Relaxed structures: SrCa5Te6

In SrCa5Te6, every Ca atom was replaced by Mg or Pb. Each began in the structure of SrCa5Te6, and the atoms and the lattice relaxed within its symmetry.

SrCa5Te6 (C2/m), relaxed in HSE06 (our DFT code):
{"group": "C2/m", "cell": {"a": 7.88, "b": 13.647, "c": 7.879, "beta": 109.49}, "sites": [["Ca", "2d", 0, 0.5, 0.5], ["Ca", "4g", 0, 0.3328, 0], ["Ca", "4h", 0, 0.1652, 0.5], ["Sr", "2a", 0, 0, 0], ["Te", "4i", 0.2441, 0.5, 0.2541], ["Te", "8j", 0.2449, 0.3298, 0.7458]]}

SrCa5Te6 (C2/m), relaxed in B1WC (VASP):
{"group": "C2/m", "cell": {"a": 7.791, "b": 13.491, "c": 7.792, "beta": 109.46}, "sites": [["Ca", "2d", 0, 0.5, 0.5], ["Ca", "4g", 0, 0.3327, 0], ["Ca", "4h", 0, 0.1649, 0.5], ["Sr", "2a", 0, 0, 0], ["Te", "4i", 0.2439, 0.5, 0.2538], ["Te", "8j", 0.2448, 0.3298, 0.7456]]}

SrMg5Te6 (C2/m), relaxed in B1WC (VASP):
{"group": "C2/m", "cell": {"a": 7.373, "b": 12.784, "c": 7.367, "beta": 109.4}, "sites": [["Mg", "2d", 0, 0.5, 0.5], ["Mg", "4g", 0, 0.3303, 0], ["Mg", "4h", 0, 0.1626, 0.5], ["Sr", "2a", 0, 0, 0], ["Te", "4i", 0.2353, 0.5, 0.2645], ["Te", "8j", 0.2345, 0.3229, 0.741]]}

SrPb5Te6 (C2/m), relaxed in B1WC (VASP):
{"group": "C2/m", "cell": {"a": 7.921, "b": 13.713, "c": 7.916, "beta": 109.45}, "sites": [["Pb", "2d", 0, 0.5, 0.5], ["Pb", "4g", 0, 0.3332, 0], ["Pb", "4h", 0, 0.1653, 0.5], ["Sr", "2a", 0, 0, 0], ["Te", "4i", 0.2454, 0.5, 0.2505], ["Te", "8j", 0.2467, 0.3311, 0.747]]}

SrPb5Te6 (C2/m), held on the lattice of SrCa5Te6, relaxed in HSE06 (our DFT code):
{"group": "C2/m", "cell": {"a": 7.88, "b": 13.647, "c": 7.878, "beta": 109.48}, "sites": [["Pb", "2d", 0, 0.5, 0.5], ["Pb", "4g", 0, 0.333, 0], ["Pb", "4h", 0, 0.1652, 0.5], ["Sr", "2a", 0, 0, 0], ["Te", "4i", 0.2461, 0.5, 0.2503], ["Te", "8j", 0.2472, 0.3314, 0.7476]]}

SrPb5Te6 (C2/m), held on the lattice of SrCa5Te6, relaxed in B1WC (VASP):
{"group": "C2/m", "cell": {"a": 7.791, "b": 13.491, "c": 7.792, "beta": 109.46}, "sites": [["Pb", "2d", 0, 0.5, 0.5], ["Pb", "4g", 0, 0.3328, 0], ["Pb", "4h", 0, 0.1647, 0.5], ["Sr", "2a", 0, 0, 0], ["Te", "4i", 0.2454, 0.5, 0.2499], ["Te", "8j", 0.2468, 0.3313, 0.7471]]}
